Crystal record: CaCo2C2O7 (R32)

The starting structure is that of SrAl2B2O7 (R32), with Al replaced by Co, Sr replaced by Ca, and B replaced by C.

Method
VASP relaxed the atoms and the lattice in PBE+U, with PBE PAW potentials (C, O, Ca_pv, Co), a 520 eV cutoff, Gaussian smearing of 0.05 eV, U = 3.32 eV on Co d and 5×3×5 k-points along the computed cell's own vectors. r2SCAN was run once at that geometry, with no U, from the same starting spins. The spins are collinear and spin–orbit coupling is left out, so no moment has an orbital part. An atom's moment is the part within a sphere round it, so the atoms' moments needn't add up to the cell's. In a test, such moments on V to Ni lay typically 0.2 to 0.4 μB from measured ordered moments. In a test, a search of spin orders like the one below ended with antiparallel spins for three in four known antiferromagnets, and with parallel ones for seven in eight ferromagnets.

Computing times, on virtual CPUs of a shared Intel Xeon server
Method | k-points | Work | Runs | Total CPU time
PBE+U (VASP) | 5×3×5 | 1 cell of 24 atoms, relaxed | 8 | 5 h
r2SCAN (VASP) | 5×3×5 | 1 cell of 24 atoms, fixed geometry | 1 | 78 min
A total includes any relaxation, mostly from another method's geometry, and further runs for band edges, spin states, other properties or references, whose cells and meshes can differ.

The PBE+U formation energy is against the pure elements, each relaxed by the same method but with no U on Co. It includes the fitted corrections of Wang et al. (2021) that the Materials Project uses: −0.687 eV for each O and −1.638 eV for each Co. In a test on known compounds, such values lay typically 0.05 eV per atom from measured enthalpies, and over 0.18 in one case of ten. It doesn't show whether the crystal is stable against other compounds.

Structure
The crystal is trigonal (R32). Its 24-atom cell in JSON:
{"lattice_angstrom": [[4.9415, 0.0, 0.0], [0.0, -8.559, 0.0], [-2.4708, -1.4265, -8.4472]], "species": ["C", "C", "C", "C", "O", "O", "O", "O", "O", "O", "O", "O", "O", "O", "O", "O", "O", "O", "Ca", "Ca", "Co", "Co", "Co", "Co"], "fractional": [[0.5889, 0.137, 0.1777], [0.4111, 0.863, 0.8223], [0.0889, 0.637, 0.1777], [0.9111, 0.363, 0.8223], [0.6753, 0.8593, 0.8251], [0.2859, 0.9954, 0.8251], [0.2764, 0.7327, 0.8251], [0.75, 0.75, 0.5], [0.4609, 0.0046, 0.1749], [0.8502, 0.1407, 0.1749], [0.4514, 0.2673, 0.1749], [0.1753, 0.3593, 0.8251], [0.7859, 0.4954, 0.8251], [0.7764, 0.2327, 0.8251], [0.25, 0.25, 0.5], [0.9609, 0.5046, 0.1749], [0.3502, 0.6407, 0.1749], [0.9514, 0.7673, 0.1749], [0.0, 0.0, 0.0], [0.5, 0.5, 0.0], [0.8545, 0.7152, 0.7091], [0.1455, 0.2848, 0.2909], [0.3545, 0.2152, 0.7091], [0.6455, 0.7848, 0.2909]]}

Spin moments in μB, in the same order of atoms:
PBE+U: 0.00 0.00 0.00 0.00 0.02 −0.02 0.02 0.00 −0.02 0.02 0.02 −0.02 0.02 −0.02 0.00 0.02 −0.02 −0.02 0.00 0.00 2.59 2.59 −2.59 −2.59
r2SCAN: 0.00 0.00 0.00 0.00 0.03 −0.02 0.02 0.00 −0.02 0.03 0.02 −0.03 0.02 −0.02 0.00 0.02 −0.03 −0.02 0.00 0.00 2.51 2.51 −2.51 −2.51

Results
Property | Method and value
Net spin moment of the 24-atom cell | PBE+U gives 0.00 μB, r2SCAN gives 0.00 μB
Formation energy | PBE+U gives −1.929 eV/atom
Volume | PBE+U gives 14.89 Å³ per atom

In PBE+U the state given has antiparallel spins that cancel, and a gap at the computed k-points. Its spins started with sizes of 4 μB on Co. The cell was doubled to hold this order. The crystal was first relaxed from a start with parallel spins, and two other patterns of signs were then tried at that geometry. The lower lay 75 meV per atom of Co below the first state, so it was relaxed in its turn and is the one given. The first had parallel spins, with a net moment of 12.00 μB for this cell. An order that wasn't tried may lie lower. The relaxation kept the symmetry of the atoms and their starting spins. Any distortions of under 0.02 Å were then averaged out.